Relaxed structures: Mn2CoZn

In Mn2CoZn, every Mn atom was replaced by Fe or Re. Each began in the structure of Mn2CoZn, and the atoms and the lattice relaxed within its symmetry.

Mn2CoZn (P4mm), spin-polarized, relaxed in HSEsol:
{"group": "P4mm", "cell": {"a": 2.985, "c": 6.417}, "sites": [["Co", "1a", 0, 0, 0.4915], ["Mn", "1a", 0, 0, 0.9694], ["Mn", "1b", 0.5, 0.5, 0.2785], ["Zn", "1b", 0.5, 0.5, 0.7002]]}

Fe2CoZn (P4mm), spin-polarized, relaxed in PBEsol:
{"group": "P4mm", "cell": {"a": 2.887, "c": 5.463}, "sites": [["Co", "1a", 0, 0, 0.4722], ["Fe", "1a", 0, 0, 0.9971], ["Fe", "1b", 0.5, 0.5, 0.2387], ["Zn", "1b", 0.5, 0.5, 0.7316]]}

Fe2CoZn (P4mm), spin-polarized, relaxed in HSE06:
{"group": "P4mm", "cell": {"a": 3.037, "c": 5.398}, "sites": [["Co", "1a", 0, 0, 0.4691], ["Fe", "1a", 0, 0, 0.0012], ["Fe", "1b", 0.5, 0.5, 0.24], ["Zn", "1b", 0.5, 0.5, 0.7292]]}

Re2CoZn (P4mm), spin-polarized, relaxed in PBEsol:
{"group": "P4mm", "cell": {"a": 2.985, "c": 5.891}, "sites": [["Co", "1a", 0, 0, 0.4983], ["Re", "1a", 0, 0, 0.9895], ["Re", "1b", 0.5, 0.5, 0.241], ["Zn", "1b", 0.5, 0.5, 0.7108]]}

Re2CoZn (P4mm), spin-polarized, relaxed in HSEsol:
{"group": "P4mm", "cell": {"a": 2.985, "c": 6.139}, "sites": [["Co", "1a", 0, 0, 0.4887], ["Re", "1a", 0, 0, 0.0052], ["Re", "1b", 0.5, 0.5, 0.2319], ["Zn", "1b", 0.5, 0.5, 0.7138]]}

Re2CoZn (P4mm), held on the lattice of Mn2CoZn, relaxed in r2SCAN:
{"group": "P4mm", "cell": {"a": 2.991, "c": 6.017}, "sites": [["Co", "1a", 0, 0, 0.4954], ["Re", "1a", 0, 0, 0.9924], ["Re", "1b", 0.5, 0.5, 0.2403], ["Zn", "1b", 0.5, 0.5, 0.7115]]}

Re2CoZn (P4mm), held on the lattice of Mn2CoZn, relaxed in PBEsol:
{"group": "P4mm", "cell": {"a": 2.835, "c": 5.662}, "sites": [["Co", "1a", 0, 0, 0.5033], ["Re", "1a", 0, 0, 0.9761], ["Re", "1b", 0.5, 0.5, 0.2511], ["Zn", "1b", 0.5, 0.5, 0.7091]]}

Re2CoZn (P4mm), held on the lattice of Mn2CoZn, relaxed in HSE06:
{"group": "P4mm", "cell": {"a": 3.156, "c": 6.211}, "sites": [["Co", "1a", 0, 0, 0.4901], ["Re", "1a", 0, 0, 0.0121], ["Re", "1b", 0.5, 0.5, 0.2231], ["Zn", "1b", 0.5, 0.5, 0.7143]]}
